Computed properties of La6AuAg2 (P-3m1)

The starting structure is a calculated one from the Alexandria database (agm005749818).

PBEsol: plane-wave DFT (Quantum ESPRESSO), gave the structure
HSE06: hybrid DFT (VASP), at the PBEsol geometry
PET-OMAD-S: machine-learned potential, relaxed for itself
MS1: meta-GGA DFT (VASP), at the PBEsol geometry

Computing times, on virtual CPUs of a shared Intel Xeon server
Method | k-points | One run
PBEsol (Quantum ESPRESSO) | 7×7×3 | 3.3 min on 8 CPUs
MS1 (VASP) | 7×7×3 | not given
HSE06 (VASP) | 8×8×4 | not given
PET-OMAD-S | n/a | under 1 s on 1 CPU
One run is the wall time to compute the 9-atom cell from scratch, at fixed geometry with those k-points, plus any analysis of its bands, orbitals and charges, which differs between methods. HSE06 (VASP) takes its exact exchange from every second k-point along each axis.

HSE06 tends to make a metal's bands too wide and its moments too large, so a GGA is often nearer to measurement. MS1 is a meta-GGA “made simple”, with one fitted parameter. The density of states is a broadened average over interpolated bands, and can be 20% or more from the value at the Fermi level itself.

The crystal is trigonal (P-3m1). Its primitive cell in POSCAR format:
La6AuAg2
1.0
5.4446 0 0
-2.7223 4.7152 0
0 0 10.1103
Ag La Au
2 6 1
Direct
0.3333 0.6667 0.7918
0.6667 0.3333 0.2082
0 0 0.311
0 0 0.689
0.3333 0.6667 0.1066
0.6667 0.3333 0.8934
0.3333 0.6667 0.4906
0.6667 0.3333 0.5094
0 0 0

Formation energy (eV/atom): PBEsol gives −0.223, PET-OMAD-S gives −0.367
Volume per atom (Å³): PBEsol gives 28.84, PET-OMAD-S gives 28.62
Bulk modulus (GPa): PET-OMAD-S gives 44
Density of states at E_F (states/eV per atom): PBEsol gives 1.01, HSE06 gives 0.69, MS1 gives 0.90

It has no band gap in PBEsol, and the states at the Fermi level are mainly La d. It has none in HSE06 either.

At 0 K, PET-OMAD-S finds a vibration that is very soft or unstable.